Relaxed structures: CuGaSn

In CuGaSn, every Cu atom was replaced by Li, Zn or Ag. Each began in the structure of CuGaSn, and the atoms and the lattice relaxed within its symmetry.

CuGaSn (Fmmm), relaxed in PBEsol (our DFT code):
{"group": "Fmmm", "cell": {"a": 5.224, "b": 8.966, "c": 9.044}, "sites": [["Cu", "8f", 0.25, 0.25, 0.25], ["Ga", "8h", 0, 0.1602, 0], ["Sn", "8i", 0, 0, 0.3404]]}

CuGaSn (Fmmm), relaxed in BEEF-vdW (VASP):
{"group": "Fmmm", "cell": {"a": 5.375, "b": 9.227, "c": 9.403}, "sites": [["Cu", "8f", 0.25, 0.25, 0.25], ["Ga", "8h", 0, 0.1601, 0], ["Sn", "8i", 0, 0, 0.3411]]}

CuGaSn (Fmmm), relaxed in HSE06 (our DFT code):
{"group": "Fmmm", "cell": {"a": 5.248, "b": 9.023, "c": 9.333}, "sites": [["Cu", "8f", 0.25, 0.25, 0.25], ["Ga", "8h", 0, 0.1603, 0], ["Sn", "8i", 0, 0, 0.3423]]}

LiGaSn (Fmmm), relaxed in PBEsol (our DFT code):
{"group": "Fmmm", "cell": {"a": 5.202, "b": 9.548, "c": 10.215}, "sites": [["Ga", "8i", 0, 0, 0.2764], ["Li", "8f", 0.25, 0.25, 0.25], ["Sn", "8h", 0, 0.1741, 0.5]]}

LiGaSn (Fmmm), relaxed in BEEF-vdW (VASP) (doubtful: it relaxed to a cell whose proportions differ from the given one's by over 8%):
{"group": "Fmmm", "cell": {"a": 5.412, "b": 9.664, "c": 10.343}, "sites": [["Ga", "8i", 0, 0, 0.2698], ["Li", "8f", 0.25, 0.25, 0.25], ["Sn", "8h", 0, 0.1746, 0.5]]}

LiGaSn (Fmmm), relaxed in HSE06 (our DFT code):
{"group": "Fmmm", "cell": {"a": 5.047, "b": 9.735, "c": 10.654}, "sites": [["Ga", "8i", 0, 0, 0.289], ["Li", "8f", 0.25, 0.25, 0.25], ["Sn", "8h", 0, 0.1732, 0.5]]}

ZnGaSn (Fmmm), relaxed in PBEsol (our DFT code):
{"group": "Fmmm", "cell": {"a": 5.095, "b": 9.415, "c": 10.065}, "sites": [["Ga", "8h", 0, 0.1597, 0], ["Sn", "8i", 0, 0, 0.3515], ["Zn", "8f", 0.25, 0.25, 0.25]]}

ZnGaSn (Fmmm), relaxed in BEEF-vdW (VASP):
{"group": "Fmmm", "cell": {"a": 5.267, "b": 9.812, "c": 10.378}, "sites": [["Ga", "8h", 0, 0.159, 0], ["Sn", "8i", 0, 0, 0.3504], ["Zn", "8f", 0.25, 0.25, 0.25]]}

ZnGaSn (Fmmm), relaxed in HSE06 (our DFT code) (doubtful: it relaxed to a cell whose proportions differ from the given one's by over 8%):
{"group": "Fmmm", "cell": {"a": 5.146, "b": 9.861, "c": 9.931}, "sites": [["Ga", "8i", 0, 0, 0.1562], ["Sn", "8h", 0, 0.1525, 0.5], ["Zn", "8f", 0.25, 0.25, 0.25]]}

AgGaSn (Fmmm), unstable to distortion according to a learned potential, relaxed in PBEsol (our DFT code):
{"group": "Fmmm", "cell": {"a": 5.549, "b": 9.382, "c": 9.462}, "sites": [["Ag", "8f", 0.25, 0.25, 0.25], ["Ga", "8i", 0, 0, 0.1463], ["Sn", "8h", 0, 0.1551, 0.5]]}

AgGaSn (Fmmm), unstable to distortion according to a learned potential, relaxed in BEEF-vdW (VASP):
{"group": "Fmmm", "cell": {"a": 5.716, "b": 9.788, "c": 9.86}, "sites": [["Ag", "8f", 0.25, 0.25, 0.25], ["Ga", "8i", 0, 0, 0.145], ["Sn", "8h", 0, 0.1551, 0.5]]}

AgGaSn (Fmmm), unstable to distortion according to a learned potential, relaxed in HSE06 (our DFT code):
{"group": "Fmmm", "cell": {"a": 5.711, "b": 9.445, "c": 9.495}, "sites": [["Ag", "8f", 0.25, 0.25, 0.25], ["Ga", "8i", 0, 0, 0.146], ["Sn", "8h", 0, 0.1558, 0.5]]}

AgGaSn (Fmmm), held on the lattice of CuGaSn, relaxed in r2SCAN (our DFT code):
{"group": "Fmmm", "cell": {"a": 5.262, "b": 8.999, "c": 9.085}, "sites": [["Ag", "8f", 0.25, 0.25, 0.25], ["Ga", "8h", 0, 0.1463, 0], ["Sn", "8i", 0, 0, 0.3482]]}

AgGaSn (Fmmm), held on the lattice of CuGaSn, relaxed in PBEsol (our DFT code):
{"group": "Fmmm", "cell": {"a": 5.224, "b": 8.965, "c": 9.044}, "sites": [["Ag", "8f", 0.25, 0.25, 0.25], ["Ga", "8h", 0, 0.147, 0], ["Sn", "8i", 0, 0, 0.3481]]}

AgGaSn (Fmmm), held on the lattice of CuGaSn, relaxed in BEEF-vdW (VASP):
{"group": "Fmmm", "cell": {"a": 5.375, "b": 9.226, "c": 9.404}, "sites": [["Ag", "8f", 0.25, 0.25, 0.25], ["Ga", "8h", 0, 0.1466, 0], ["Sn", "8i", 0, 0, 0.349]]}

AgGaSn (Fmmm), held on the lattice of CuGaSn, relaxed in HSE06 (our DFT code):
{"group": "Fmmm", "cell": {"a": 5.244, "b": 9.023, "c": 9.336}, "sites": [["Ag", "8f", 0.25, 0.25, 0.25], ["Ga", "8h", 0, 0.1476, 0], ["Sn", "8i", 0, 0, 0.3504]]}
